Relaxed structures: Zn6STe5

In Zn6STe5, every Zn atom was replaced by Mg, Cd or Hg. Each began in the structure of Zn6STe5, and the atoms and the lattice relaxed within its symmetry.

Zn6STe5 (P3m1), relaxed in r2SCAN (VASP):
{"group": "P3m1", "cell": {"a": 4.237, "c": 20.866}, "sites": [["S", "1a", 0, 0, 0.9588], ["Te", "1a", 0, 0, 0.2861], ["Te", "1a", 0, 0, 0.6294], ["Te", "1c", "2/3", "1/3", 0.1147], ["Te", "1c", "2/3", "1/3", 0.4578], ["Te", "1c", "2/3", "1/3", 0.8009], ["Zn", "1a", 0, 0, 0.1595], ["Zn", "1a", 0, 0, 0.5029], ["Zn", "1a", 0, 0, 0.8468], ["Zn", "1c", "2/3", "1/3", 0.3311], ["Zn", "1c", "2/3", "1/3", 0.6743], ["Zn", "1c", "2/3", "1/3", 0.9877]]}

Zn6STe5 (P3m1), relaxed in LDA (GPAW):
{"group": "P3m1", "cell": {"a": 4.143, "c": 20.423}, "sites": [["S", "1a", 0, 0, 0.9591], ["Te", "1a", 0, 0, 0.2861], ["Te", "1a", 0, 0, 0.6293], ["Te", "1c", "2/3", "1/3", 0.1147], ["Te", "1c", "2/3", "1/3", 0.4577], ["Te", "1c", "2/3", "1/3", 0.8007], ["Zn", "1a", 0, 0, 0.1596], ["Zn", "1a", 0, 0, 0.5028], ["Zn", "1a", 0, 0, 0.8467], ["Zn", "1c", "2/3", "1/3", 0.3312], ["Zn", "1c", "2/3", "1/3", 0.6743], ["Zn", "1c", "2/3", "1/3", 0.9876]]}

Mg6STe5 (P3m1), relaxed in PBEsol (VASP):
{"group": "P3m1", "cell": {"a": 4.471, "c": 21.768}, "sites": [["Mg", "1a", 0, 0, 0.1562], ["Mg", "1a", 0, 0, 0.5029], ["Mg", "1a", 0, 0, 0.8502], ["Mg", "1c", "2/3", "1/3", 0.3295], ["Mg", "1c", "2/3", "1/3", 0.6762], ["Mg", "1c", "2/3", "1/3", 0.9833], ["S", "1a", 0, 0, 0.9614], ["Te", "1a", 0, 0, 0.2847], ["Te", "1a", 0, 0, 0.6314], ["Te", "1c", "2/3", "1/3", 0.1116], ["Te", "1c", "2/3", "1/3", 0.458], ["Te", "1c", "2/3", "1/3", 0.8046]]}

Mg6STe5 (P3m1), relaxed in LDA (GPAW):
{"group": "P3m1", "cell": {"a": 4.416, "c": 21.527}, "sites": [["Mg", "1a", 0, 0, 0.1564], ["Mg", "1a", 0, 0, 0.5029], ["Mg", "1a", 0, 0, 0.85], ["Mg", "1c", "2/3", "1/3", 0.3297], ["Mg", "1c", "2/3", "1/3", 0.6761], ["Mg", "1c", "2/3", "1/3", 0.9836], ["S", "1a", 0, 0, 0.9614], ["Te", "1a", 0, 0, 0.2847], ["Te", "1a", 0, 0, 0.6312], ["Te", "1c", "2/3", "1/3", 0.1117], ["Te", "1c", "2/3", "1/3", 0.458], ["Te", "1c", "2/3", "1/3", 0.8044]]}

Cd6STe5 (P3m1), relaxed in PBEsol (VASP):
{"group": "P3m1", "cell": {"a": 4.514, "c": 22.155}, "sites": [["Cd", "1a", 0, 0, 0.1591], ["Cd", "1a", 0, 0, 0.5027], ["Cd", "1a", 0, 0, 0.8466], ["Cd", "1c", "2/3", "1/3", 0.3309], ["Cd", "1c", "2/3", "1/3", 0.6745], ["Cd", "1c", "2/3", "1/3", 0.9869], ["S", "1a", 0, 0, 0.9607], ["Te", "1a", 0, 0, 0.2858], ["Te", "1a", 0, 0, 0.6295], ["Te", "1c", "2/3", "1/3", 0.1142], ["Te", "1c", "2/3", "1/3", 0.4576], ["Te", "1c", "2/3", "1/3", 0.8012]]}

Cd6STe5 (P3m1), relaxed in LDA (GPAW):
{"group": "P3m1", "cell": {"a": 4.439, "c": 21.811}, "sites": [["Cd", "1a", 0, 0, 0.1593], ["Cd", "1a", 0, 0, 0.5028], ["Cd", "1a", 0, 0, 0.8463], ["Cd", "1c", "2/3", "1/3", 0.331], ["Cd", "1c", "2/3", "1/3", 0.6745], ["Cd", "1c", "2/3", "1/3", 0.9872], ["S", "1a", 0, 0, 0.9607], ["Te", "1a", 0, 0, 0.2859], ["Te", "1a", 0, 0, 0.6293], ["Te", "1c", "2/3", "1/3", 0.1144], ["Te", "1c", "2/3", "1/3", 0.4576], ["Te", "1c", "2/3", "1/3", 0.801]]}

Hg6STe5 (P3m1), relaxed in PBEsol (VASP):
{"group": "P3m1", "cell": {"a": 4.534, "c": 22.293}, "sites": [["Hg", "1a", 0, 0, 0.1597], ["Hg", "1a", 0, 0, 0.5029], ["Hg", "1a", 0, 0, 0.8455], ["Hg", "1c", "2/3", "1/3", 0.3313], ["Hg", "1c", "2/3", "1/3", 0.6744], ["Hg", "1c", "2/3", "1/3", 0.9878], ["S", "1a", 0, 0, 0.9602], ["Te", "1a", 0, 0, 0.2862], ["Te", "1a", 0, 0, 0.629], ["Te", "1c", "2/3", "1/3", 0.115], ["Te", "1c", "2/3", "1/3", 0.4576], ["Te", "1c", "2/3", "1/3", 0.8003]]}

Hg6STe5 (P3m1), relaxed in LDA (GPAW):
{"group": "P3m1", "cell": {"a": 4.473, "c": 21.998}, "sites": [["Hg", "1a", 0, 0, 0.1598], ["Hg", "1a", 0, 0, 0.5029], ["Hg", "1a", 0, 0, 0.8453], ["Hg", "1c", "2/3", "1/3", 0.3314], ["Hg", "1c", "2/3", "1/3", 0.6744], ["Hg", "1c", "2/3", "1/3", 0.9878], ["S", "1a", 0, 0, 0.9604], ["Te", "1a", 0, 0, 0.2862], ["Te", "1a", 0, 0, 0.629], ["Te", "1c", "2/3", "1/3", 0.115], ["Te", "1c", "2/3", "1/3", 0.4576], ["Te", "1c", "2/3", "1/3", 0.8003]]}

Hg6STe5 (P3m1), relaxed in SCAN+rVV10 (VASP):
{"group": "P3m1", "cell": {"a": 4.5, "c": 22.18}, "sites": [["Hg", "1a", 0, 0, 0.1606], ["Hg", "1a", 0, 0, 0.5029], ["Hg", "1a", 0, 0, 0.8441], ["Hg", "1c", "2/3", "1/3", 0.3317], ["Hg", "1c", "2/3", "1/3", 0.6741], ["Hg", "1c", "2/3", "1/3", 0.9894], ["S", "1a", 0, 0, 0.9596], ["Te", "1a", 0, 0, 0.2864], ["Te", "1a", 0, 0, 0.6285], ["Te", "1c", "2/3", "1/3", 0.1157], ["Te", "1c", "2/3", "1/3", 0.4574], ["Te", "1c", "2/3", "1/3", 0.7995]]}
